Relaxed structures: In2Al2BAs5

Films of In2Al2BAs5 with (010) faces were cut to different thicknesses. Each has the bulk's composition, and bare surfaces. Indices refer to the conventional cell of the ordered crystal (Cm). The in-plane lattice was held at the bulk's, and all atoms relaxed.

The (010) surface of In2Al2BAs5 (Cm), 4.0 Å film, relaxed in PBEsol (Quantum ESPRESSO):
20
Lattice="20.052 -0.0029 0 -0.0044 5.694 0 0 0 14.984" pbc="T T F"
As 15.932 4.016 5.825
As 4.187 3.822 6.327
As 0.179 4.479 6.277
As 11.563 4.038 6.457
As 8.222 3.817 6.62
In 18.117 3.119 6.943
Al 2.011 3.142 7.181
In 13.895 3.068 7.172
Al 16.141 0.111 7.409
B 9.988 3.113 7.385
B 20.017 0.265 7.599
Al 6.113 2.959 7.575
In 3.871 0.223 7.812
Al 12.039 0.294 7.803
In 8.093 0.273 8.041
As 18.251 0.968 8.364
As 1.539 1.193 8.527
As 14.215 0.974 8.657
As 10.207 1.631 8.707
As 5.908 1.171 9.159

The (010) surface of In2Al2BAs5 (Cm), 6.0 Å film, relaxed in PBEsol (Quantum ESPRESSO):
30
Lattice="20.052 -0.0029 0 -0.0044 5.694 0 0 0 16.968" pbc="T T F"
As 4.097 4.075 6.089
As 8.282 3.996 6.229
As 16.009 4.382 6.186
As 11.506 4.257 6.345
As 0.19 4.69 6.547
Al 6.132 2.964 6.848
In 13.825 3.082 6.808
In 18.178 3.06 6.795
Al 2.032 3.094 6.902
B 9.939 3.148 7.048
As 14.05 1.033 8.484
As 18.28 0.997 8.484
As 1.743 1.187 8.484
As 5.975 1.166 8.484
As 10.1 1.658 8.484
In 3.868 5.286 8.484
Al 16.132 5.346 8.484
In 8.196 5.459 8.484
Al 11.874 5.527 8.484
B 0.026 5.573 8.484
B 9.939 3.148 9.92
Al 6.132 2.964 10.12
Al 2.032 3.094 10.066
In 13.825 3.082 10.16
In 18.178 3.06 10.173
As 0.19 4.69 10.421
As 11.506 4.257 10.623
As 8.282 3.996 10.739
As 16.009 4.382 10.782
As 4.097 4.075 10.879

The (010) surface of In2Al2BAs5 (Cm), 7.9 Å film, relaxed in PBEsol (Quantum ESPRESSO):
40
Lattice="20.052 -0.0029 0 -0.0044 5.694 0 0 0 18.952" pbc="T T F"
As 16.018 4.324 5.982
As 4.116 4.08 6.132
As 8.28 3.987 6.341
As 11.464 4.235 6.375
As 0.216 4.716 6.584
In 18.19 3.128 6.817
In 13.833 3.173 6.87
Al 2.048 3.156 7.019
Al 6.121 3.053 7.079
B 9.937 3.164 7.207
Al 16.143 5.45 8.154
As 14.059 1.061 8.374
As 18.27 1.054 8.389
In 3.862 5.449 8.392
Al 11.876 5.611 8.395
As 1.697 1.273 8.536
In 8.175 5.574 8.472
B 0.014 5.672 8.451
As 5.975 1.277 8.704
As 10.118 1.711 8.657
As 15.999 4.123 10.248
As 0.09 4.56 10.295
As 11.721 4.118 10.416
In 18.204 2.725 10.48
B 10.042 2.823 10.501
In 13.891 2.601 10.56
Al 1.852 2.765 10.557
As 4.031 3.909 10.578
As 8.242 3.903 10.563
Al 6.12 2.605 10.798
B 19.966 0.316 11.745
Al 16.149 0.205 11.873
Al 12.076 0.307 11.933
In 3.809 0.327 12.082
In 8.166 0.283 12.135
As 10.244 1.868 12.368
As 18.308 1.138 12.611
As 1.44 1.39 12.577
As 14.144 1.232 12.82
As 5.994 1.478 12.97
